Relaxed structures: Mn2PAsS6

In a sheet of Mn2PAsS6, every As atom was replaced by V, Sb or Bi. Each began in the structure of Mn2PAsS6, and the atoms and the in-plane lattice relaxed within its symmetry.

A sheet of Mn2PVS6, spin-polarized, relaxed in PBE (VASP):
10
Lattice="3.032 -5.2961 0 3.0706 5.2738 0 0 0 16.1361" pbc="T T F"
V 0 0 6.631
S 1.085 -1.895 6.714
S 3.919 -0.014 6.714
S 1.099 1.887 6.714
Mn 3.045 -1.773 8.259
Mn 3.058 1.751 8.259
P 0 0 8.968
S 2.061 -3.6 9.729
S 1.954 -0.007 9.729
S 2.087 3.585 9.729

A sheet of Mn2PSbS6, spin-polarized, relaxed in PBE (VASP):
10
Lattice="2.992 -5.2262 0 3.03 5.2042 0 0 0 16.1604" pbc="T T F"
Sb 0 0 6.279
S 1.249 -2.181 6.927
S 3.509 -0.013 6.927
S 1.264 2.172 6.927
Mn 3.005 -1.749 8.29
Mn 3.017 1.727 8.29
P 0 0 8.941
S 2.022 -3.531 9.664
S 1.953 -0.007 9.664
S 2.047 3.516 9.664

A sheet of Mn2PBiS6, spin-polarized, relaxed in PBE (VASP):
10
Lattice="3.0954 -5.4069 0 3.1348 5.3841 0 0 0 16.2031" pbc="T T F"
Bi 0 0 6.286
S 1.303 -2.276 6.857
S 3.607 -0.013 6.857
S 1.32 2.267 6.857
Mn 3.109 -1.81 8.317
Mn 3.122 1.787 8.317
P 0 0 9.019
S 2.129 -3.718 9.763
S 1.946 -0.007 9.763
S 2.156 3.703 9.763

A sheet of Mn2PSbS6, held on the lattice of Mn2PAsS6, spin-polarized, relaxed in PBE (VASP):
10
Lattice="2.9718 -5.191 0 3.0097 5.1692 0 0 0 16.1706" pbc="T T F"
Sb 0 0 6.2
S 1.242 -2.169 6.861
S 3.482 -0.013 6.861
S 1.257 2.16 6.861
Mn 2.984 -1.738 8.235
Mn 2.997 1.716 8.235
P 0 0 8.879
S 2.005 -3.503 9.616
S 1.945 -0.007 9.616
S 2.031 3.488 9.616
